Sr2HfPbO6 (C2/m)

Sr2HfPbO6 was modelled from Sr2HfRuO6 (C2/m; itself made from SrRuO3 by substitution) by replacing Ru by Pb.

Structure relaxed by PBE in the program VASP. Also run on that structure: LAK (VASP). Relaxed separately: the machine-learned potential MACE-MPA-0.

Computing times, on virtual CPUs of a shared server
Method | k-points | One run
PBE (VASP) | 7×7×7 | 4.8 min on 2 CPUs
LAK (VASP) | 7×7×7 | 5.9 min on 6 CPUs
MACE-MPA-0 | n/a | under 1 s on 1 CPU
One run is the wall time to compute the 10-atom cell from scratch, at fixed geometry with those k-points, plus any analysis of its bands, orbitals and charges, which differs between methods.

Spin-orbit coupling is left out of the properties listed below, though the crystal holds Pb.

The crystal is monoclinic (C2/m). Its primitive cell in POSCAR format:
Sr2HfPbO6
1.0
0.0366 3.3929 -4.8164
-2.9205 -1.7273 -4.8164
-2.9881 1.7258 4.8211
O Sr Pb Hf
6 2 1 1
Direct
0.3066 0.7951 0.8083
0.2575 0.2575 0.6672
0.2049 0.6934 0.1917
0.7951 0.3066 0.8083
0.7425 0.7425 0.3328
0.6934 0.2049 0.1917
0.2495 0.2495 0.2355
0.7505 0.7505 0.7645
0 0 0.5
0.5 0.5 0

Sr has 5 O at 2.51 to 2.63 Å; Hf has 6 O at 2.08 to 2.09 Å; Pb has 6 O at 2.19 to 2.21 Å.

At 0 K, local-orbital LDA in the program SIESTA finds no imaginary vibration at the zone centre, though MACE-MPA-0 finds it unstable, with imaginary vibration in a supercell of 80 atoms (down to 74i cm⁻¹).

Property | Method and value
Band gap (eV) | PBE gives 1.97, LAK gives 2.60
Formation energy (eV/atom) | PBE gives −2.555, MACE-MPA-0 gives −2.710
Volume per atom (Å³) | PBE gives 14.57, MACE-MPA-0 gives 14.54
Bulk modulus (GPa) | MACE-MPA-0 gives 142
Harmonic-mean electron mass (m_e) | PBE gives 0.389, LAK gives 0.411
Highest TO phonon at Γ (cm⁻¹) | MACE-MPA-0 gives 708

In PBE the gap is direct; the valence edge is mainly O p; the conduction edge is mainly Pb s, O p and Hf d.